Computed properties of PtAg4 (Im-3m)

This crystal was built from PtHg4 (Im-3m) by replacing Hg by Ag.

How was it computed?
We optimised the atoms and lattice with plane-wave r2SCAN in VASP, keeping the symmetry. For comparison we relaxed it with PBEsol (Quantum ESPRESSO) and the machine-learned potential PET-OMat-S.

Computing times, on virtual CPUs of a shared server
Method | k-points | One run
r2SCAN (VASP) | 8×8×8 | not given
r2SCAN (GPAW) | 8×8×8 | 78 s on 6 CPUs
PBEsol (Quantum ESPRESSO) | 8×8×8 | not given
revTPSS (VASP) | 8×8×8 | not given
PET-OMat-S | n/a | under 1 s on 1 CPU
One run is the wall time to compute the 5-atom cell from scratch, at fixed geometry with those k-points, plus any analysis of its bands, orbitals and charges, which differs between methods.

A machine-learned potential finds that this structure, once disturbed, distorts and gains at least 300 meV per atom. The density of states is a broadened average over interpolated bands, and can be 20% or more from the value at the Fermi level itself.

Where are the atoms?
The crystal is cubic, Im-3m (No. 229), with a = 6.054 Å. Its sites are Pt 2a (0, 0, 0); Ag 8c (1/4, 1/4, 1/4).

What does the calculation predict?
Property | r2SCAN | PBEsol | PET-OMat-S
Formation energy (eV/atom) | 0.404 | 0.517 | 0.381
Volume per atom (Å³) | 22.19 | 21.44 | 22.89
Density of states at E_F (states/eV per atom) | 0.24 | 0.27 | n/a

It has no band gap in r2SCAN, and the states at the Fermi level are mainly Ag s, Ag d and Pt d.

What is known of its stability?
At 0 K, PET-OMat-S finds it unstable, with imaginary vibration at the zone centre (down to 34i cm⁻¹). In r2SCAN it is unstable against its elements.